Crystal record: Nb3Ru4Al (P4/mmm)

The starting structure is a calculated one from the Alexandria database (agm005984062).

Method
We optimised the atoms and lattice with plane-wave r2SCAN in our DFT code, keeping the symmetry. We then ran the hybrid HSE06 (our DFT code) on the result. For comparison we relaxed it with PBEsol (our DFT code) and the machine-learned potential PET-MAD-S 1.6.

Computing times, on virtual CPUs of a shared Intel Xeon server
Method | k-points | One run
r2SCAN (our DFT code) | 12×12×3 | 75 s on 1 CPU
r2SCAN (VASP) | 12×12×3 | not given
PBEsol (our DFT code) | 12×12×3 | 56 s on 1 CPU
r2SCAN+SOC (our DFT code) | 12×12×3 | 95 s on 2 CPUs
HSE06 (our DFT code) | 11×11×3 | 63 s on 6 CPUs
HISS (our DFT code) | 11×11×3 | 60 s on 6 CPUs
PET-MAD-S 1.6 | n/a | under 1 s on 1 CPU
One run is the wall time to compute the 8-atom cell from scratch, at fixed geometry with those k-points, plus any analysis of its bands, orbitals and charges, which differs between methods.

HSE06 tends to make a metal's bands too wide and its moments too large, so a GGA is often nearer to measurement. The density of states is a broadened average over interpolated bands, and can be 20% or more from the value at the Fermi level itself.

Properties
Property | r2SCAN | HSE06 | PBEsol | PET-MAD-S 1.6
Formation energy (eV/atom) | −0.444 | n/a | −0.368 | −0.442
Volume per atom (Å³) | 15.22 | n/a | 14.95 | 15.33
Bulk modulus (GPa) | n/a | n/a | 241 | 188
Density of states at E_F (states/eV per atom) | 0.66 | 0.50 | 0.76 | n/a
Shear modulus (GPa) | n/a | n/a | 87 | 73
Debye temperature from elasticity (K) | n/a | n/a | 403 | 370
Highest phonon at Γ (cm⁻¹) | n/a | n/a | 358 | 348

It has no band gap in r2SCAN, and the states at the Fermi level are mainly Nb d and Ru d. It has none in HSE06 or HISS either.

Stability
At 0 K, PBEsol finds no imaginary vibration at the zone centre.

Structure
The crystal is tetragonal, P4/mmm (No. 123), with a = 3.083 Å, c = 12.806 Å. Its sites are Al 1b (0, 0, 1/2); Nb 1a (0, 0, 0), 2g (0, 0, 0.2610); Ru 2h (1/2, 1/2, 0.1399), 2h (1/2, 1/2, 0.3827).